Relaxed structures: Fe

Films of Fe with (110) faces were cut to different thicknesses. Each has the bulk's composition, and bare surfaces. The in-plane lattice was held at the bulk's, and all atoms relaxed.

The (110) surface of Fe (Im-3m), 7.9 Å film, spin-polarized, relaxed in PBEsol (GPAW):
4
Lattice="2.4271 0 0 -0.809 2.2883 0 0 0 18.9388" pbc="T T F"
Fe 0.809 1.144 6.514
Fe 0 0 8.475
Fe 0.809 1.144 10.463
Fe 0 0 12.425

The (110) surface of Fe (Im-3m), 11.9 Å film, spin-polarized, relaxed in PBEsol (GPAW):
6
Lattice="2.4271 0 0 -0.809 2.2883 0 0 0 22.8981" pbc="T T F"
Fe 0.809 1.144 6.512
Fe 0 0 8.484
Fe 0.809 1.144 10.468
Fe 0 0 12.43
Fe 0.809 1.144 14.415
Fe 0 0 16.386
